Relaxed structures: Y2Co4In3

In Y2Co4In3, every Co atom was replaced by Ag or Pt. Each began in the structure of Y2Co4In3, and the atoms and the lattice relaxed within its symmetry.

Y2Co4In3 (P-3m1), spin-polarized, relaxed in r2SCAN (VASP):
{"group": "P-3m1", "cell": {"a": 4.654, "c": 8.677}, "sites": [["Co", "2c", 0, 0, 0.3618], ["Co", "2d", "1/3", "2/3", 0.897], ["In", "1a", 0, 0, 0], ["In", "2d", "1/3", "2/3", 0.5899], ["Y", "2d", "1/3", "2/3", 0.2123]]}

Y2Pt4In3 (P-3m1), held on the lattice of Y2Co4In3, relaxed in r2SCAN (VASP):
{"group": "P-3m1", "cell": {"a": 4.655, "c": 8.678}, "sites": [["In", "1a", 0, 0, 0], ["In", "2d", "1/3", "2/3", 0.5834], ["Pt", "2c", 0, 0, 0.346], ["Pt", "2d", "1/3", "2/3", 0.9013], ["Y", "2d", "1/3", "2/3", 0.22]]}

Y2Pt4In3 (P-3m1), held on the lattice of Y2Co4In3, relaxed in PBEsol (GPAW):
{"group": "P-3m1", "cell": {"a": 4.556, "c": 8.486}, "sites": [["In", "1a", 0, 0, 0], ["In", "2d", "1/3", "2/3", 0.5801], ["Pt", "2c", 0, 0, 0.344], ["Pt", "2d", "1/3", "2/3", 0.8998], ["Y", "2d", "1/3", "2/3", 0.221]]}
